Relaxed structures: Ti

A uniaxial stress strained pure Ti along [1-100]. Positive strain is tensile. The atoms and the rest of the lattice relaxed, so that the only stress is the imposed one.

Ti (P6/mmm), -1% uniaxial strain along [1-100], relaxed in PBEsol (our DFT code):
{"group": "Cmmm", "cell": {"a": 4.532, "b": 7.742, "c": 2.804}, "sites": [["Ti", "2a", 0, 0, 0], ["Ti", "4j", 0, 0.3337, 0.5]]}

Ti (P6/mmm), -1% uniaxial strain along [1-100], relaxed in LDA (VASP):
{"group": "Cmmm", "cell": {"a": 4.465, "b": 7.621, "c": 2.774}, "sites": [["Ti", "2a", 0, 0, 0], ["Ti", "4j", 0, 0.3339, 0.5]]}

Ti (P6/mmm), -1% uniaxial strain along [1-100], relaxed in r2SCAN (our DFT code):
{"group": "Cmmm", "cell": {"a": 4.584, "b": 7.832, "c": 2.829}, "sites": [["Ti", "2a", 0, 0, 0], ["Ti", "4j", 0, 0.3336, 0.5]]}

Ti (P6/mmm), -0.5% uniaxial strain along [1-100], relaxed in PBEsol (our DFT code):
{"group": "Cmmm", "cell": {"a": 4.523, "b": 7.781, "c": 2.801}, "sites": [["Ti", "2a", 0, 0, 0], ["Ti", "4j", 0, 0.3335, 0.5]]}

Ti (P6/mmm), -0.5% uniaxial strain along [1-100], relaxed in LDA (VASP):
{"group": "Cmmm", "cell": {"a": 4.454, "b": 7.66, "c": 2.772}, "sites": [["Ti", "2a", 0, 0, 0], ["Ti", "4j", 0, 0.3336, 0.5]]}

Ti (P6/mmm), -0.5% uniaxial strain along [1-100], relaxed in r2SCAN (our DFT code):
{"group": "Cmmm", "cell": {"a": 4.576, "b": 7.872, "c": 2.827}, "sites": [["Ti", "2a", 0, 0, 0], ["Ti", "4j", 0, 0.3334, 0.5]]}

Ti (P6/mmm), +0.5% uniaxial strain along [1-100], relaxed in PBEsol (our DFT code):
{"group": "Cmmm", "cell": {"a": 4.506, "b": 7.859, "c": 2.797}, "sites": [["Ti", "2a", 0, 0, 0], ["Ti", "4j", 0, 0.3332, 0.5]]}

Ti (P6/mmm), +0.5% uniaxial strain along [1-100], relaxed in LDA (VASP):
{"group": "Cmmm", "cell": {"a": 4.435, "b": 7.737, "c": 2.767}, "sites": [["Ti", "2a", 0, 0, 0], ["Ti", "4j", 0, 0.3331, 0.5]]}

Ti (P6/mmm), +0.5% uniaxial strain along [1-100], relaxed in r2SCAN (our DFT code):
{"group": "Cmmm", "cell": {"a": 4.559, "b": 7.951, "c": 2.823}, "sites": [["Ti", "2a", 0, 0, 0], ["Ti", "4j", 0, 0.3333, 0.5]]}

Ti (P6/mmm), +1% uniaxial strain along [1-100], relaxed in PBEsol (our DFT code):
{"group": "Cmmm", "cell": {"a": 4.498, "b": 7.898, "c": 2.795}, "sites": [["Ti", "2a", 0, 0, 0], ["Ti", "4j", 0, 0.3331, 0.5]]}

Ti (P6/mmm), +1% uniaxial strain along [1-100], relaxed in LDA (VASP):
{"group": "Cmmm", "cell": {"a": 4.427, "b": 7.775, "c": 2.765}, "sites": [["Ti", "2a", 0, 0, 0], ["Ti", "4j", 0, 0.3328, 0.5]]}

Ti (P6/mmm), +1% uniaxial strain along [1-100], relaxed in r2SCAN (our DFT code):
{"group": "Cmmm", "cell": {"a": 4.551, "b": 7.99, "c": 2.822}, "sites": [["Ti", "2a", 0, 0, 0], ["Ti", "4j", 0, 0.3332, 0.5]]}

Ti (P6/mmm), +1% uniaxial strain along [1-100], other dimensions held, relaxed in PBEsol (our DFT code):
{"group": "Cmmm", "cell": {"a": 4.515, "b": 7.898, "c": 2.799}, "sites": [["Ti", "2a", 0, 0, 0], ["Ti", "4j", 0, 0.3332, 0.5]]}

Ti (P6/mmm), +1% uniaxial strain along [1-100], other dimensions held, relaxed in LDA (VASP):
{"group": "Cmmm", "cell": {"a": 4.445, "b": 7.775, "c": 2.77}, "sites": [["Ti", "2a", 0, 0, 0], ["Ti", "4j", 0, 0.333, 0.5]]}

Ti (P6/mmm), +1% uniaxial strain along [1-100], other dimensions held, relaxed in r2SCAN (our DFT code):
{"group": "Cmmm", "cell": {"a": 4.567, "b": 7.99, "c": 2.825}, "sites": [["Ti", "2a", 0, 0, 0], ["Ti", "4j", 0, 0.3332, 0.5]]}
